Relaxed structures: Cr2O3

A uniaxial stress strained Cr2O3 along [11-20]. Positive strain is tensile. The atoms and the rest of the lattice relaxed, so that the only stress is the imposed one.

Cr2O3 (R-3c), +0.75% uniaxial strain along [11-20], spin-polarized, relaxed in PBEsol:
{"group": "C2/c", "cell": {"a": 8.373, "b": 4.878, "c": 5.345, "beta": 121.38}, "sites": [["Cr", "8f", 0.0939, 0.2502, 0.5316], ["O", "4e", 0, 0.0637, 0.75], ["O", "8f", 0.1575, 0.4079, 0.2493]]}

Cr2O3 (R-3c), +1.5% uniaxial strain along [11-20], spin-polarized, relaxed in PBEsol:
{"group": "C2/c", "cell": {"a": 8.36, "b": 4.914, "c": 5.324, "beta": 121.34}, "sites": [["Cr", "8f", 0.0943, 0.2504, 0.5322], ["O", "4e", 0, 0.062, 0.75], ["O", "8f", 0.1572, 0.4081, 0.2484]]}

Cr2O3 (R-3c), +2.25% uniaxial strain along [11-20], spin-polarized, relaxed in PBEsol:
{"group": "C2/c", "cell": {"a": 8.347, "b": 4.951, "c": 5.304, "beta": 121.29}, "sites": [["Cr", "8f", 0.0946, 0.2506, 0.0328], ["O", "4e", 0, 0.0604, 0.25], ["O", "8f", 0.157, 0.4082, 0.7475]]}

Cr2O3 (R-3c), +2.25% uniaxial strain along [11-20], other dimensions held, spin-polarized, relaxed in PBEsol:
{"group": "C2/c", "cell": {"a": 8.386, "b": 4.951, "c": 5.363, "beta": 121.41}, "sites": [["Cr", "8f", 0.0945, 0.2503, 0.5329], ["O", "4e", 0, 0.0605, 0.75], ["O", "8f", 0.1565, 0.408, 0.2486]]}
